Crystal record: MgLuNi2P2 (P-3m1)

MgLuNi2P2 was built from MgLaNi2P2 (P-3m1) by replacing La by Lu.

r2SCAN: meta-GGA DFT, gave the structure
HSE06: hybrid DFT, relaxed for itself

Computing times, on virtual CPUs of a shared AMD EPYC server
Method | k-points | One run
r2SCAN | 11×11×6 | 47 s on 1 CPU
r2SCAN+rVV10 | 11×11×6 | 32 s on 1 CPU
HSEsol | 9×9×5 | 44 s on 4 CPUs
HSE06 | 9×9×5 | 42 s on 4 CPUs
PBEsol+DMFT (w2dynamics) | 14×14×6 | not given
One run is the wall time to compute the 6-atom cell from scratch, at fixed geometry with those k-points, plus any analysis of its bands, orbitals and charges, which differs between methods. DMFT's k-points and times are for primitive cells, which can have fewer atoms, and one run covers its bands and all the iterations of its loop.

The properties listed below are for a state with no moment on Ni. The formation energy's elemental references include orthorhombic P. The plasma energy is the unscreened one, from the bands' slopes on the Fermi surface, which was sampled on a fine grid of its own, and not on the k-mesh. It is not the plasmon's energy, which is shifted by transitions between bands. Among metals that have been measured, Drude fits to optical data mostly come within 10% of such values for simple and noble metals. They are up to about 40% lower for transition metals and their compounds, and lower still for strongly correlated ones. The mean over directions is a root mean square, and can be far from the value in any one direction: here the values in the basal plane and along c differ by a factor of up to 3.8. The resistivity is only the part that phonons cause in a perfect, ordered crystal, by the Boltzmann equation with harmonic phonons and no thermal expansion. In tests, half of 74 compounds measured 1.1 to 2 times r2SCAN's value, or 1.2 to 2.1 times PBEsol's, in part from their defects. A quarter measured more, carbides often several times as much, and a few about a third less than was computed. The mean over directions is the inverse of the mean conductivity, and is near a polycrystal's value. HSE06 tends to make a metal's bands too wide and its moments too large, so a GGA is often nearer to measurement.

The crystal is trigonal (P-3m1). Its primitive cell in JSON:
{"lattice_angstrom": [[3.7898, 0.0, 0.0], [-1.8949, 3.2821, 0.0], [0.0, 0.0, 7.3477]], "species": ["Mg", "P", "P", "Ni", "Ni", "Lu"], "fractional": [[0.0, 0.0, 0.5], [0.3333, 0.6667, 0.7483], [0.6667, 0.3333, 0.2517], [0.3333, 0.6667, 0.2646], [0.6667, 0.3333, 0.7354], [0.0, 0.0, 0.0]]}

At 0 K, r2SCAN finds no imaginary vibration in a supercell of 192 atoms.

Property | Method and value
Formation energy (eV/atom) | r2SCAN gives −0.959, HSE06 gives −0.978
Volume per atom (Å³) | r2SCAN gives 15.23, HSE06 gives 15.17
Resistivity from phonons at 300 K (mean over directions), in μΩ cm | r2SCAN gives 16.4
Drude plasma energy (mean over directions), in eV | r2SCAN gives 4.22

It has no band gap in r2SCAN. It has none in HSEsol or HSE06 either. Dynamical mean-field theory (PBEsol+DMFT in w2dynamics; U = 8.5 eV and J = 0.93 eV on Ni d; a static U of 2 eV on P p; no 4f states) describes the paramagnet at 600 K. Such results depend on U and J, and some true Mott insulators stay metals. The paramagnet is a Fermi liquid. It has a mass enhancement of 1.2 and no large unscreened d moment.